Relaxed structures: Nb2C

Films of Nb2C with (10-10) faces were cut to different thicknesses. Each has the bulk's composition, and bare surfaces. The in-plane lattice was held at the bulk's, and all atoms relaxed.

The (10-10) surface of Nb2C (P-3m1), 10.9 Å film, relaxed in PBE (Quantum ESPRESSO):
12
Lattice="3.1356 0 0 0 4.9856 0 0 0 22.9561" pbc="T T F"
Nb 0 1.406 6.746
C 1.568 0.128 7.318
Nb 0 3.891 8.217
Nb 1.568 1.324 9.277
C 0 0.03 10.121
Nb 1.568 3.751 10.976
Nb 0 1.235 11.98
C 1.568 4.956 12.835
Nb 0 3.661 13.679
Nb 1.568 1.095 14.739
C 0 4.858 15.638
Nb 1.568 3.58 16.21

The (10-10) surface of Nb2C (P-3m1), 16.3 Å film, relaxed in PBE (Quantum ESPRESSO):
18
Lattice="3.1356 0 0 0 4.9856 0 0 0 28.3867" pbc="T T F"
Nb 0 1.446 6.745
C 1.568 0.164 7.306
Nb 0 3.933 8.213
Nb 1.568 1.366 9.265
C 0 0.067 10.112
Nb 1.568 3.797 10.978
Nb 0 1.281 11.954
C 1.568 0.021 12.83
Nb 0 3.752 13.713
Nb 1.568 1.234 14.674
C 0 4.965 15.556
Nb 1.568 3.704 16.433
Nb 0 1.188 17.408
C 1.568 4.918 18.275
Nb 0 3.62 19.121
Nb 1.568 1.053 20.173
C 0 4.822 21.08
Nb 1.568 3.539 21.642

The (10-10) surface of Nb2C (P-3m1), 21.7 Å film, relaxed in PBE (Quantum ESPRESSO):
24
Lattice="3.1356 0 0 0 4.9856 0 0 0 33.8173" pbc="T T F"
Nb 0 1.458 6.744
C 1.568 0.177 7.303
Nb 0 3.949 8.216
Nb 1.568 1.382 9.261
C 0 0.084 10.109
Nb 1.568 3.816 10.98
Nb 0 1.301 11.948
C 1.568 0.04 12.825
Nb 0 3.772 13.716
Nb 1.568 1.262 14.66
C 0 0.011 15.548
Nb 1.568 3.746 16.44
Nb 0 1.24 17.377
C 1.568 4.974 18.27
Nb 0 3.723 19.157
Nb 1.568 1.213 20.101
C 0 4.945 20.992
Nb 1.568 3.684 21.87
Nb 0 1.17 22.837
C 1.568 4.902 23.709
Nb 0 3.603 24.556
Nb 1.568 1.037 25.601
C 0 4.808 26.514
Nb 1.568 3.528 27.074
